Relaxed structures: TaNbWSe4S2

One point defect at a time was put into a sheet of TaNbWSe4S2: Se vacancy (site 2 of 4); S vacancy (next to 2 Ta and 1 W). The perfect cell has 27 atoms. Its lattice was held, and the atoms relaxed.

A sheet of TaNbWSe4S2, relaxed in PBEsol:
27
Lattice="7.5495 6.5381 0 -9.4368 3.2694 0 0 0 16.4785" pbc="T T F"
Se -2.61 2.888 6.49
Se -3.239 6.157 6.49
Se 5.569 6.157 6.49
Se 0.675 1.825 6.589
Se 0.046 5.094 6.589
Se -0.583 8.363 6.589
S -5.611 4.006 6.754
S 3.197 4.005 6.754
S 2.568 7.275 6.754
W -3.115 1.096 8.241
Nb -0.778 3.24 8.214
W -3.744 4.365 8.241
Nb -1.408 6.51 8.214
Nb 7.4 6.509 8.214
W -4.373 7.634 8.241
Ta -6.197 2.198 8.258
Ta -6.826 5.467 8.258
Ta 1.981 5.467 8.258
S -2.573 2.895 9.768
S -3.202 6.164 9.768
S 5.606 6.164 9.768
Se 0.631 1.817 9.872
Se 0.002 5.086 9.872
Se -0.627 8.355 9.872
Se -5.584 4.011 9.98
Se 3.224 4.011 9.98
Se 2.595 7.28 9.98

A neutral Se vacancy (site 2 of 4) in a sheet of TaNbWSe4S2, 27-atom cell, relaxed in PBEsol:
26
Lattice="7.5495 6.5381 0 -9.4368 3.2694 0 0 0 16.4785" pbc="T T F"
Se -2.625 2.882 6.485
Se 0.065 5.036 6.543
Se -3.237 6.157 6.496
Se 5.552 6.157 6.485
Se -0.587 8.424 6.543
S -5.653 4.017 6.774
S 3.162 3.979 6.774
S 2.535 7.268 6.781
W -3.127 1.093 8.247
Nb -0.841 3.323 8.215
W -3.759 4.361 8.235
Nb 7.372 6.41 8.215
Nb -1.359 6.519 8.175
W -4.389 7.632 8.235
Ta -6.24 2.202 8.288
Ta 1.943 5.447 8.288
Ta -6.624 5.506 8.404
Se 0.657 1.822 9.536
S -3.169 6.171 9.74
S -2.578 2.911 9.775
S 5.606 6.147 9.775
Se -0.045 5.096 9.905
Se -0.667 8.328 9.905
Se 2.585 7.278 9.988
Se -5.513 3.979 10.058
Se 3.278 4.067 10.058

A neutral S vacancy (next to 2 Ta and 1 W) in a sheet of TaNbWSe4S2, 27-atom cell, relaxed in PBEsol:
26
Lattice="7.5495 6.5381 0 -9.4368 3.2694 0 0 0 16.4785" pbc="T T F"
Se -2.726 2.924 6.507
Se -3.334 6.08 6.507
Se 5.577 6.158 6.505
Se 0.759 1.815 6.587
Se 0.03 5.091 6.565
Se -0.509 8.404 6.587
S 3.204 3.949 6.761
S 2.553 7.33 6.761
W -3.125 1.123 8.244
Nb -0.772 3.211 8.171
Ta 1.989 5.468 8.214
Nb -1.413 6.539 8.171
Nb 7.434 6.516 8.216
W -4.372 7.605 8.244
Ta -6.166 2.288 8.278
W -3.824 4.349 8.296
Ta -6.763 5.395 8.278
S 5.609 6.165 9.741
S -2.563 2.92 9.776
Se -0.003 5.085 9.822
S -3.184 6.145 9.776
Se 0.652 1.835 9.864
Se -0.601 8.345 9.864
Se 3.207 3.996 9.964
Se 2.574 7.287 9.964
Se -5.596 4.008 10.09
